Relaxed structures: Ca2N

The outermost plane of Ca on both faces of a (11-20) film of Ca2N was replaced by Mg, Sr or Ba. The film has 12 atoms in its cell. They relaxed, at the in-plane lattice that an earlier step gave it.

A (11-20) film of Ca2N, about 7 Å thick, relaxed in PBEsol (VASP):
12
Lattice="6.6686 -0.003 0 -1.9055 5.8772 0 0 0 18.3437" pbc="T T F"
Ca 0.702 1.597 6.491
Ca 4.061 4.277 6.491
N -0.953 2.939 6.926
N 0 0 8.041
Ca 4.83 1.49 8.37
Ca -0.067 4.384 8.37
Ca 0.886 1.446 9.974
Ca 3.877 4.428 9.974
N -0.953 2.939 10.303
N 0 0 11.418
Ca 5.013 1.338 11.852
Ca -0.25 4.536 11.852

A (11-20) film of Ca2N, about 7 Å thick, with Mg for the outermost Ca, relaxed in PBEsol (VASP):
12
Lattice="6.6686 -0.003 0 -1.9055 5.8772 0 0 0 18.3662" pbc="T T F"
Mg 0.526 1.605 6.831
Mg 4.237 4.269 6.831
N -0.953 2.939 6.968
N 0 0 8.05
Ca 4.764 1.463 8.317
Ca -0.001 4.411 8.317
Ca 0.951 1.473 10.05
Ca 3.812 4.402 10.05
N -0.953 2.939 10.317
N 0 0 11.398
Mg 5.189 1.33 11.536
Mg -0.426 4.544 11.536

A (11-20) film of Ca2N, about 7 Å thick, with Sr for the outermost Ca, relaxed in PBEsol (VASP):
12
Lattice="6.6686 -0.003 0 -1.9055 5.8772 0 0 0 18.3662" pbc="T T F"
Sr 0.81 1.561 6.331
Sr 3.953 4.313 6.331
N -0.953 2.939 6.878
N 0 0 8.105
Ca 4.855 1.517 8.381
Ca -0.092 4.357 8.381
Ca 0.86 1.418 9.985
Ca 3.903 4.456 9.985
N -0.953 2.939 10.261
N 0 0 11.489
Sr 4.906 1.374 12.036
Sr -0.143 4.5 12.036

A (11-20) film of Ca2N, about 7 Å thick, with Ba for the outermost Ca, relaxed in PBEsol (VASP):
12
Lattice="6.6686 -0.003 0 -1.9055 5.8772 0 0 0 18.3662" pbc="T T F"
Ba 0.834 1.556 6.182
Ba 3.93 4.319 6.182
N -0.953 2.939 6.89
N 0 0 8.098
Ca 4.845 1.507 8.42
Ca -0.081 4.367 8.42
Ca 0.871 1.428 9.946
Ca 3.892 4.446 9.946
N -0.953 2.939 10.269
N 0 0 11.476
Ba 4.882 1.38 12.184
Ba -0.119 4.494 12.184
